Relaxed structures: Mn2ZnGa

In Mn2ZnGa, one Mn atom in 16 was replaced by Fe or Ni. All runs used one cell of 32 atoms, in which the atoms and the lattice relaxed.

Mn2ZnGa (Fm-3m), spin-polarized, relaxed in PBEsol:
{"group": "Fm-3m", "cell": {"a": 5.839}, "sites": [["Ga", "4b", 0, 0, 0.5], ["Mn", "8c", 0.25, 0.25, 0.25], ["Zn", "4a", 0, 0, 0]]}

Fe substituting for Mn in Mn2ZnGa (Fm-3m), 1 in 16, spin-polarized, relaxed in PBEsol:
{"group": "F-43m", "cell": {"a": 11.666}, "sites": [["Fe", "4a", 0, 0, 0], ["Ga", "16e", 0.1236, 0.1236, 0.8764], ["Ga", "16e", 0.1251, 0.1251, 0.3749], ["Mn", "4b", 0, 0, 0.5], ["Mn", "4c", 0.25, 0.25, 0.25], ["Mn", "4d", 0.25, 0.25, 0.75], ["Mn", "24f", 0, 0, 0.2503], ["Mn", "24g", 0.0003, 0.25, 0.75], ["Zn", "16e", 0.124, 0.124, 0.124], ["Zn", "16e", 0.1251, 0.1251, 0.6251]]}

Fe substituting for Mn in Mn2ZnGa (Fm-3m), 1 in 16, spin-polarized, relaxed in r2SCAN (doubtful):
{"group": "F-43m", "cell": {"a": 12.179}, "sites": [["Fe", "4a", 0, 0, 0], ["Ga", "16e", 0.1245, 0.1245, 0.3755], ["Ga", "16e", 0.1248, 0.1248, 0.8752], ["Mn", "4b", 0, 0, 0.5], ["Mn", "4c", 0.25, 0.25, 0.25], ["Mn", "4d", 0.25, 0.25, 0.75], ["Mn", "24f", 0, 0, 0.2464], ["Mn", "24g", 0, 0.25, 0.75], ["Zn", "16e", 0.1244, 0.1244, 0.6244], ["Zn", "16e", 0.125, 0.125, 0.125]]}

Ni substituting for Mn in Mn2ZnGa (Fm-3m), 1 in 16, spin-polarized, relaxed in PBEsol:
{"group": "F-43m", "cell": {"a": 11.661}, "sites": [["Ga", "16e", 0.1231, 0.1231, 0.8769], ["Ga", "16e", 0.1251, 0.1251, 0.3749], ["Mn", "4b", 0, 0, 0.5], ["Mn", "4c", 0.25, 0.25, 0.25], ["Mn", "4d", 0.25, 0.25, 0.75], ["Mn", "24f", 0, 0, 0.2517], ["Mn", "24g", 0.0004, 0.25, 0.75], ["Ni", "4a", 0, 0, 0], ["Zn", "16e", 0.123, 0.123, 0.123], ["Zn", "16e", 0.1253, 0.1253, 0.6253]]}

Ni substituting for Mn in Mn2ZnGa (Fm-3m), 1 in 16, spin-polarized, relaxed in r2SCAN (doubtful):
{"group": "F-43m", "cell": {"a": 12.128}, "sites": [["Ga", "16e", 0.1206, 0.1206, 0.8794], ["Ga", "16e", 0.1253, 0.1253, 0.3747], ["Mn", "4b", 0, 0, 0.5], ["Mn", "4c", 0.25, 0.25, 0.25], ["Mn", "4d", 0.25, 0.25, 0.75], ["Mn", "24f", 0, 0, 0.2504], ["Mn", "24g", 0.001, 0.25, 0.75], ["Ni", "4a", 0, 0, 0], ["Zn", "16e", 0.1216, 0.1216, 0.1216], ["Zn", "16e", 0.1251, 0.1251, 0.6251]]}
